Relaxed structures: LiSbSe2

Films of LiSbSe2 with (010) faces were cut to different thicknesses. Each has the bulk's composition, and bare surfaces. Indices refer to the conventional cell of the ordered crystal (P21/m). On the tetragonal axes of the simpler crystal in which Se and Sb aren't told apart, (010) is of the type {100}. The in-plane lattice was held at the bulk's, and all atoms relaxed.

The (010) surface of LiSbSe2 (P21/m), 8.6 Å film, relaxed in PBE:
12
Lattice="5.9497 0.0003 0 -0.2186 5.7899 0 0 0 18.7456" pbc="T T F"
Se 5.85 1.455 6.528
Se 2.733 4.462 6.538
Sb 3.337 1.254 6.606
Li -0.068 4.38 6.797
Li -0.012 1.435 9.373
Se 2.806 1.486 9.373
Se -0.11 4.321 9.373
Sb 2.497 4.329 9.373
Li -0.068 4.38 11.948
Sb 3.337 1.254 12.14
Se 5.85 1.455 12.218
Se 2.733 4.462 12.207

The (010) surface of LiSbSe2 (P21/m), 11.5 Å film, relaxed in PBE:
16
Lattice="5.9497 0.0003 0 -0.2186 5.7899 0 0 0 21.6185" pbc="T T F"
Se 5.688 1.486 6.458
Se 2.516 4.406 6.544
Sb 3.157 1.401 6.58
Li 5.664 4.284 6.856
Se 2.792 1.525 9.201
Sb 2.322 4.343 9.178
Li 5.833 1.46 9.278
Se 5.71 4.339 9.456
Se 0.021 1.451 12.162
Li -0.101 4.33 12.341
Sb 3.409 1.447 12.44
Se 2.939 4.265 12.417
Li 0.067 1.506 14.763
Sb 2.574 4.39 15.038
Se 3.215 1.384 15.074
Se 0.043 4.305 15.161

The (010) surface of LiSbSe2 (P21/m), 14.4 Å film, relaxed in PBE:
20
Lattice="5.9497 0.0003 0 -0.2186 5.7899 0 0 0 24.4913" pbc="T T F"
Se 5.824 1.454 6.519
Sb 3.302 1.295 6.616
Se 2.672 4.429 6.556
Li -0.139 4.334 6.865
Li -0.003 1.442 9.333
Se 2.872 1.502 9.307
Sb 2.456 4.336 9.281
Se -0.121 4.332 9.458
Sb 3.413 1.285 12.246
Se -0.007 1.478 12.246
Li -0.078 4.348 12.246
Se 2.855 4.473 12.246
Se -0.121 4.332 15.033
Li -0.003 1.442 15.158
Se 2.872 1.502 15.184
Sb 2.456 4.336 15.21
Li -0.139 4.334 17.626
Sb 3.302 1.295 17.875
Se 2.672 4.429 17.935
Se 5.824 1.454 17.972

The (010) surface of LiSbSe2 (P21/m), 17.2 Å film, relaxed in PBE:
24
Lattice="5.9497 0.0003 0 -0.2186 5.7899 0 0 0 27.3641" pbc="T T F"
Se 5.584 1.476 6.449
Se 2.408 4.403 6.513
Sb 3.055 1.383 6.564
Li 5.56 4.286 6.833
Se 2.681 1.522 9.192
Sb 2.22 4.333 9.155
Li 5.737 1.45 9.293
Se 5.603 4.338 9.434
Se 5.857 1.468 12.216
Se 2.754 4.338 12.338
Li 5.74 4.33 12.271
Sb 3.313 1.42 12.379
Se 2.977 1.453 15.027
Sb 2.418 4.37 14.985
Li -0.009 1.46 15.093
Se -0.126 4.322 15.148
Se 0.128 1.452 17.93
Li -0.006 4.34 18.071
Sb 3.511 1.457 18.209
Se 3.05 4.269 18.172
Li 0.171 1.504 20.531
Sb 2.677 4.408 20.8
Se 3.323 1.387 20.851
Se 0.148 4.314 20.915
